Relaxed structures: CrV3P4

Biaxial strain was applied to CrV3P4 in the (001) plane. Positive strain is tensile. Indices refer to the conventional cell of the ordered crystal (Pm). The atoms and the rest of the lattice relaxed, so that the only stress is the imposed one.

CrV3P4 (Pm), relaxed in r2SCAN:
{"group": "Pm", "cell": {"a": 5.436, "b": 3.154, "c": 6.061, "beta": 90.27}, "sites": [["Cr", "1a", 0.0005, 0, 0.9938], ["P", "1a", 0.3105, 0, 0.7374], ["P", "1a", 0.8182, 0, 0.3653], ["P", "1b", 0.1868, 0.5, 0.2359], ["P", "1b", 0.7029, 0.5, 0.8796], ["V", "1a", 0.4947, 0, 0.1136], ["V", "1b", 0.0063, 0.5, 0.6131], ["V", "1b", 0.5098, 0.5, 0.4937]]}

CrV3P4 (Pm), relaxed in HSE06:
{"group": "Pm", "cell": {"a": 5.398, "b": 3.112, "c": 5.999, "beta": 90.54}, "sites": [["Cr", "1a", 0.0006, 0, 0.9906], ["P", "1a", 0.3168, 0, 0.7368], ["P", "1a", 0.8242, 0, 0.3631], ["P", "1b", 0.1803, 0.5, 0.2374], ["P", "1b", 0.6985, 0.5, 0.8804], ["V", "1a", 0.4927, 0, 0.1184], ["V", "1b", 0.0057, 0.5, 0.6166], ["V", "1b", 0.5109, 0.5, 0.4892]]}

CrV3P4 (Pm), relaxed in HSEsol:
{"group": "Pm", "cell": {"a": 5.358, "b": 3.08, "c": 5.972, "beta": 90.5}, "sites": [["Cr", "1a", 0.0001, 0, 0.9904], ["P", "1a", 0.3183, 0, 0.7385], ["P", "1a", 0.8251, 0, 0.3626], ["P", "1b", 0.1792, 0.5, 0.2376], ["P", "1b", 0.6968, 0.5, 0.879], ["V", "1a", 0.4931, 0, 0.1184], ["V", "1b", 0.0064, 0.5, 0.6167], ["V", "1b", 0.5106, 0.5, 0.4892]]}

CrV3P4 (Pm), -2% biaxial strain in the (001) plane, relaxed in r2SCAN:
{"group": "Pm", "cell": {"a": 5.327, "b": 3.091, "c": 6.139, "beta": 90.31}, "sites": [["Cr", "1a", 0.0009, 0, 0.9938], ["P", "1a", 0.3169, 0, 0.7416], ["P", "1a", 0.8223, 0, 0.3624], ["P", "1b", 0.1822, 0.5, 0.2387], ["P", "1b", 0.6966, 0.5, 0.8757], ["V", "1a", 0.4949, 0, 0.1138], ["V", "1b", 0.0062, 0.5, 0.6128], ["V", "1b", 0.5096, 0.5, 0.4936]]}

CrV3P4 (Pm), -2% biaxial strain in the (001) plane, relaxed in PBEsol:
{"group": "Pm", "cell": {"a": 5.285, "b": 3.029, "c": 6.142, "beta": 90.25}, "sites": [["Cr", "1a", 0.9998, 0, 0.9933], ["P", "1a", 0.3211, 0, 0.7456], ["P", "1a", 0.8248, 0, 0.3604], ["P", "1b", 0.18, 0.5, 0.2403], ["P", "1b", 0.6916, 0.5, 0.8716], ["V", "1a", 0.4955, 0, 0.1144], ["V", "1b", 0.0078, 0.5, 0.6135], ["V", "1b", 0.509, 0.5, 0.4932]]}

CrV3P4 (Pm), -2% biaxial strain in the (001) plane, relaxed in HSE06:
{"group": "Pm", "cell": {"a": 5.29, "b": 3.05, "c": 6.082, "beta": 90.52}, "sites": [["Cr", "1a", 0.0014, 0, 0.9914], ["P", "1a", 0.3218, 0, 0.7413], ["P", "1a", 0.826, 0, 0.3611], ["P", "1b", 0.1774, 0.5, 0.2396], ["P", "1b", 0.6938, 0.5, 0.8764], ["V", "1a", 0.4934, 0, 0.1164], ["V", "1b", 0.0055, 0.5, 0.6151], ["V", "1b", 0.5103, 0.5, 0.4909]]}

CrV3P4 (Pm), -2% biaxial strain in the (001) plane, relaxed in HSEsol:
{"group": "Pm", "cell": {"a": 5.251, "b": 3.018, "c": 6.052, "beta": 90.43}, "sites": [["Cr", "1a", 0.0005, 0, 0.9911], ["P", "1a", 0.3234, 0, 0.7432], ["P", "1a", 0.8269, 0, 0.361], ["P", "1b", 0.1765, 0.5, 0.2395], ["P", "1b", 0.6919, 0.5, 0.8748], ["V", "1a", 0.4942, 0, 0.1168], ["V", "1b", 0.0068, 0.5, 0.6153], ["V", "1b", 0.5094, 0.5, 0.4907]]}

CrV3P4 (Pm), -1% biaxial strain in the (001) plane, relaxed in r2SCAN:
{"group": "Pm", "cell": {"a": 5.382, "b": 3.123, "c": 6.1, "beta": 90.3}, "sites": [["Cr", "1a", 0.0007, 0, 0.9937], ["P", "1a", 0.3138, 0, 0.7396], ["P", "1a", 0.8204, 0, 0.3638], ["P", "1b", 0.1844, 0.5, 0.2373], ["P", "1b", 0.6996, 0.5, 0.8776], ["V", "1a", 0.4948, 0, 0.1138], ["V", "1b", 0.0063, 0.5, 0.613], ["V", "1b", 0.5098, 0.5, 0.4935]]}

CrV3P4 (Pm), -1% biaxial strain in the (001) plane, relaxed in PBEsol:
{"group": "Pm", "cell": {"a": 5.339, "b": 3.06, "c": 6.1, "beta": 90.25}, "sites": [["Cr", "1a", 0.9995, 0, 0.993], ["P", "1a", 0.3187, 0, 0.7438], ["P", "1a", 0.8234, 0, 0.3616], ["P", "1b", 0.1816, 0.5, 0.2392], ["P", "1b", 0.6938, 0.5, 0.8733], ["V", "1a", 0.4952, 0, 0.1146], ["V", "1b", 0.0079, 0.5, 0.614], ["V", "1b", 0.5094, 0.5, 0.4929]]}

CrV3P4 (Pm), -1% biaxial strain in the (001) plane, relaxed in HSE06:
{"group": "Pm", "cell": {"a": 5.344, "b": 3.081, "c": 6.041, "beta": 90.53}, "sites": [["Cr", "1a", 0.001, 0, 0.9909], ["P", "1a", 0.3195, 0, 0.7392], ["P", "1a", 0.8251, 0, 0.3622], ["P", "1b", 0.1788, 0.5, 0.2385], ["P", "1b", 0.696, 0.5, 0.8783], ["V", "1a", 0.4932, 0, 0.1174], ["V", "1b", 0.0056, 0.5, 0.6159], ["V", "1b", 0.5105, 0.5, 0.49]]}

CrV3P4 (Pm), -1% biaxial strain in the (001) plane, relaxed in HSEsol:
{"group": "Pm", "cell": {"a": 5.304, "b": 3.049, "c": 6.012, "beta": 90.46}, "sites": [["Cr", "1a", 0.0003, 0, 0.9907], ["P", "1a", 0.3209, 0, 0.7409], ["P", "1a", 0.8261, 0, 0.3618], ["P", "1b", 0.1778, 0.5, 0.2386], ["P", "1b", 0.6942, 0.5, 0.8768], ["V", "1a", 0.4936, 0, 0.1176], ["V", "1b", 0.0066, 0.5, 0.616], ["V", "1b", 0.5101, 0.5, 0.4899]]}

CrV3P4 (Pm), +1% biaxial strain in the (001) plane, relaxed in r2SCAN:
{"group": "Pm", "cell": {"a": 5.491, "b": 3.186, "c": 6.021, "beta": 90.22}, "sites": [["Cr", "1a", 0.0003, 0, 0.994], ["P", "1a", 0.307, 0, 0.7353], ["P", "1a", 0.8158, 0, 0.3669], ["P", "1b", 0.1894, 0.5, 0.2343], ["P", "1b", 0.7063, 0.5, 0.8817], ["V", "1a", 0.4947, 0, 0.1134], ["V", "1b", 0.0065, 0.5, 0.613], ["V", "1b", 0.5097, 0.5, 0.4939]]}

CrV3P4 (Pm), +1% biaxial strain in the (001) plane, relaxed in PBEsol:
{"group": "Pm", "cell": {"a": 5.446, "b": 3.122, "c": 6.018, "beta": 90.25}, "sites": [["Cr", "1a", 0.9991, 0, 0.9931], ["P", "1a", 0.3128, 0, 0.7396], ["P", "1a", 0.8199, 0, 0.3642], ["P", "1b", 0.1855, 0.5, 0.2368], ["P", "1b", 0.6995, 0.5, 0.8771], ["V", "1a", 0.4946, 0, 0.1144], ["V", "1b", 0.0079, 0.5, 0.6142], ["V", "1b", 0.5102, 0.5, 0.493]]}

CrV3P4 (Pm), +1% biaxial strain in the (001) plane, relaxed in HSE06:
{"group": "Pm", "cell": {"a": 5.452, "b": 3.143, "c": 5.954, "beta": 90.51}, "sites": [["Cr", "1a", 0.9998, 0, 0.9899], ["P", "1a", 0.3146, 0, 0.7349], ["P", "1a", 0.8235, 0, 0.3643], ["P", "1b", 0.1817, 0.5, 0.2357], ["P", "1b", 0.7004, 0.5, 0.8822], ["V", "1a", 0.4924, 0, 0.12], ["V", "1b", 0.0063, 0.5, 0.6176], ["V", "1b", 0.5109, 0.5, 0.4878]]}

CrV3P4 (Pm), +1% biaxial strain in the (001) plane, relaxed in HSEsol:
{"group": "Pm", "cell": {"a": 5.411, "b": 3.111, "c": 5.929, "beta": 90.5}, "sites": [["Cr", "1a", 0.9996, 0, 0.9899], ["P", "1a", 0.3158, 0, 0.7363], ["P", "1a", 0.8243, 0, 0.3636], ["P", "1b", 0.1807, 0.5, 0.2363], ["P", "1b", 0.699, 0.5, 0.881], ["V", "1a", 0.4927, 0, 0.1195], ["V", "1b", 0.0066, 0.5, 0.6174], ["V", "1b", 0.5109, 0.5, 0.4882]]}

CrV3P4 (Pm), +2% biaxial strain in the (001) plane, relaxed in r2SCAN:
{"group": "Pm", "cell": {"a": 5.545, "b": 3.217, "c": 5.981, "beta": 90.17}, "sites": [["Cr", "1a", 0.0001, 0, 0.9944], ["P", "1a", 0.3033, 0, 0.7331], ["P", "1a", 0.8129, 0, 0.3687], ["P", "1b", 0.1926, 0.5, 0.2326], ["P", "1b", 0.7099, 0.5, 0.8838], ["V", "1a", 0.4948, 0, 0.1126], ["V", "1b", 0.0066, 0.5, 0.6125], ["V", "1b", 0.5094, 0.5, 0.4946]]}

CrV3P4 (Pm), +2% biaxial strain in the (001) plane, relaxed in PBEsol:
{"group": "Pm", "cell": {"a": 5.5, "b": 3.153, "c": 5.978, "beta": 90.23}, "sites": [["Cr", "1a", 0.999, 0, 0.9935], ["P", "1a", 0.3093, 0, 0.7375], ["P", "1a", 0.8176, 0, 0.3656], ["P", "1b", 0.188, 0.5, 0.2355], ["P", "1b", 0.7029, 0.5, 0.8792], ["V", "1a", 0.4945, 0, 0.1137], ["V", "1b", 0.0079, 0.5, 0.6138], ["V", "1b", 0.5104, 0.5, 0.4936]]}

CrV3P4 (Pm), +2% biaxial strain in the (001) plane, relaxed in HSE06:
{"group": "Pm", "cell": {"a": 5.506, "b": 3.174, "c": 5.901, "beta": 90.43}, "sites": [["Cr", "1a", 0.9989, 0, 0.989], ["P", "1a", 0.312, 0, 0.732], ["P", "1a", 0.8231, 0, 0.3656], ["P", "1b", 0.1833, 0.5, 0.2335], ["P", "1b", 0.7028, 0.5, 0.8848], ["V", "1a", 0.4915, 0, 0.123], ["V", "1b", 0.0071, 0.5, 0.6192], ["V", "1b", 0.511, 0.5, 0.4853]]}

CrV3P4 (Pm), +2% biaxial strain in the (001) plane, relaxed in HSEsol:
{"group": "Pm", "cell": {"a": 5.465, "b": 3.142, "c": 5.883, "beta": 90.47}, "sites": [["Cr", "1a", 0.9988, 0, 0.9893], ["P", "1a", 0.3137, 0, 0.7343], ["P", "1a", 0.8236, 0, 0.3648], ["P", "1b", 0.1821, 0.5, 0.2346], ["P", "1b", 0.701, 0.5, 0.8829], ["V", "1a", 0.4923, 0, 0.1212], ["V", "1b", 0.0072, 0.5, 0.6185], ["V", "1b", 0.5109, 0.5, 0.4868]]}

CrV3P4 (Pm), +2% biaxial strain in the (001) plane, other dimensions held, relaxed in r2SCAN:
{"group": "Pm", "cell": {"a": 5.545, "b": 3.217, "c": 6.061, "beta": 90.27}, "sites": [["Cr", "1a", 0.001, 0, 0.9949], ["P", "1a", 0.3027, 0, 0.7339], ["P", "1a", 0.8117, 0, 0.3683], ["P", "1b", 0.1934, 0.5, 0.2332], ["P", "1b", 0.7108, 0.5, 0.8833], ["V", "1a", 0.4953, 0, 0.1118], ["V", "1b", 0.0057, 0.5, 0.6118], ["V", "1b", 0.509, 0.5, 0.4953]]}

CrV3P4 (Pm), +2% biaxial strain in the (001) plane, other dimensions held, relaxed in PBEsol:
{"group": "Pm", "cell": {"a": 5.5, "b": 3.153, "c": 6.059, "beta": 90.27}, "sites": [["Cr", "1a", 0.9997, 0, 0.9941], ["P", "1a", 0.309, 0, 0.7385], ["P", "1a", 0.8167, 0, 0.365], ["P", "1b", 0.1887, 0.5, 0.2361], ["P", "1b", 0.7035, 0.5, 0.8785], ["V", "1a", 0.495, 0, 0.113], ["V", "1b", 0.0072, 0.5, 0.6131], ["V", "1b", 0.5099, 0.5, 0.4942]]}

CrV3P4 (Pm), +2% biaxial strain in the (001) plane, other dimensions held, relaxed in HSE06:
{"group": "Pm", "cell": {"a": 5.506, "b": 3.174, "c": 5.999, "beta": 90.55}, "sites": [["Cr", "1a", 0.0004, 0, 0.9903], ["P", "1a", 0.3111, 0, 0.7332], ["P", "1a", 0.8208, 0, 0.3653], ["P", "1b", 0.1846, 0.5, 0.2346], ["P", "1b", 0.7042, 0.5, 0.8838], ["V", "1a", 0.4926, 0, 0.1199], ["V", "1b", 0.0055, 0.5, 0.6173], ["V", "1b", 0.5104, 0.5, 0.4879]]}

CrV3P4 (Pm), +2% biaxial strain in the (001) plane, other dimensions held, relaxed in HSEsol:
{"group": "Pm", "cell": {"a": 5.465, "b": 3.142, "c": 5.972, "beta": 90.52}, "sites": [["Cr", "1a", 0.0002, 0, 0.9905], ["P", "1a", 0.3123, 0, 0.7349], ["P", "1a", 0.8217, 0, 0.3644], ["P", "1b", 0.1834, 0.5, 0.2355], ["P", "1b", 0.7027, 0.5, 0.8826], ["V", "1a", 0.4929, 0, 0.119], ["V", "1b", 0.0058, 0.5, 0.6169], ["V", "1b", 0.5105, 0.5, 0.4887]]}
